Relaxed structures: TiSe

Films of TiSe with (100) faces were cut to different thicknesses. Each has the bulk's composition, and bare surfaces. The in-plane lattice was held at the bulk's, and all atoms relaxed.

TiSe (Pnma), relaxed in PBEsol (Quantum ESPRESSO):
{"group": "Pnma", "cell": {"a": 6.396, "b": 3.409, "c": 6.174}, "sites": [["Se", "4c", 0.2154, 0.25, 0.4224], ["Ti", "4c", 0.0068, 0.25, 0.805]]}

The (100) surface of TiSe (Pnma), 6.4 Å film, relaxed in PBEsol (Quantum ESPRESSO):
8
Lattice="3.4085 0 0 0 6.1742 0 0 0 18.9543" pbc="T T F"
Se 0.852 0.373 6.156
Ti 2.556 1.092 7.861
Ti 0.852 5.091 8.117
Se 0.852 2.705 9.04
Se 2.556 5.792 9.914
Ti 2.556 2.004 10.837
Ti 0.852 4.179 11.093
Se 2.556 3.46 12.798

The (100) surface of TiSe (Pnma), 9.6 Å film, relaxed in PBEsol (Quantum ESPRESSO):
12
Lattice="3.4085 0 0 0 6.1742 0 0 0 22.1527" pbc="T T F"
Se 0.852 0.418 6.172
Ti 2.556 1.126 7.886
Ti 0.852 5.014 8.047
Se 0.852 2.658 9.166
Se 2.556 5.681 9.765
Ti 2.556 1.922 11.018
Ti 0.852 4.252 11.135
Se 0.852 0.493 12.388
Se 2.556 3.516 12.987
Ti 2.556 1.16 14.106
Ti 0.852 5.048 14.267
Se 2.556 5.756 15.981

The (100) surface of TiSe (Pnma), 12.8 Å film, relaxed in PBEsol (Quantum ESPRESSO):
16
Lattice="3.4085 0 0 0 6.1742 0 0 0 25.3511" pbc="T T F"
Se 0.852 0.422 6.45
Ti 2.556 1.767 7.838
Ti 0.852 4.471 7.885
Se 2.556 5.697 9.309
Se 0.852 2.585 9.621
Ti 0.852 4.936 11.044
Ti 2.556 1.248 11.112
Se 2.556 3.569 12.472
Se 0.852 0.482 12.879
Ti 0.852 4.336 14.239
Ti 2.556 1.849 14.307
Se 2.556 5.672 15.73
Se 0.852 2.61 16.042
Ti 2.556 1.384 17.466
Ti 0.852 4.855 17.513
Se 2.556 3.509 18.901
